VPtAl (F-43m)

VPtAl was modelled from TaPtAl (F-43m) by replacing Ta by V.

We optimised the atoms and lattice with plane-wave r2SCAN in VASP, keeping the symmetry. We then ran RPA@r2SCAN (VASP) on the result. For comparison we relaxed it with the hybrid HSE12 (VASP) and PBEsol (VASP).

Computing times, on virtual CPUs of a shared AMD EPYC server
Method | k-points | One run
r2SCAN (VASP) | 8×8×8 | not given
PBEsol (VASP) | 8×8×8 | not given
rSCAN (GPAW) | 8×8×8 | 69 s on 2 CPUs
HSE12 (VASP) | 4×4×4 | not given
RPA@r2SCAN (VASP) | n/a | not given
PBEsol+DMFT (w2dynamics) | 18×18×18 | not given
One run is the wall time to compute the 3-atom cell from scratch, at fixed geometry with those k-points, plus any analysis of its bands, orbitals and charges, which differs between methods. Semilocal runs correct the energies, forces and stresses of HSE12 (VASP) for a coarse k-mesh, and a single run's time leaves them out. The RPA's time for a cell covers about twenty starts of its program, on the primitive cell and several k-meshes, which count as one run. DMFT's k-points and times are for primitive cells, which can have fewer atoms, and one run covers its bands and all the iterations of its loop.

Spin-orbit coupling is left out of the properties listed below, though the crystal holds Pt. The RPA's numerical error is about 5 meV per atom in a crystal with a clear gap and 15 in one without, or at times three times that, so it doesn't resolve smaller differences. HSE12 is a refit of the screened hybrid HSE06, with more exact exchange.

{"space_group": "F-43m (No. 216)", "abc_angstrom": [5.853, 5.853, 5.853], "angles": [90, 90, 90], "sites": [["Al", "4b", 0, 0, 0.5], ["V", "4a", 0, 0, 0], ["Pt", "4c", 0.25, 0.25, 0.25]]}

Band gap (eV): r2SCAN gives 0.21, HSE12 gives 1.25, PBEsol gives 0.00
Formation energy (eV/atom): r2SCAN gives −0.651, PBEsol gives −0.524, RPA@r2SCAN gives −0.571
Volume per atom (Å³): r2SCAN gives 16.71, HSE12 gives 16.43, PBEsol gives 16.50
Bulk modulus (GPa): PBEsol gives 171
Harmonic-mean electron mass (m_e): HSE12 gives 0.359
Shear modulus (GPa): PBEsol gives 67
Debye temperature from elasticity (K): PBEsol gives 354
Highest TO phonon at Γ (cm⁻¹): r2SCAN gives 307, PBEsol gives 309

Dynamical mean-field theory (PBEsol+DMFT in w2dynamics; U = 4.9 eV and J = 0.64 eV on V d) describes the paramagnet at 600 K. Such results depend on U and J. The paramagnet is a semimetal, or has a gap too narrow to survive at this temperature. It has no large unscreened d moment.

At 0 K, r2SCAN finds no imaginary vibration at the zone centre.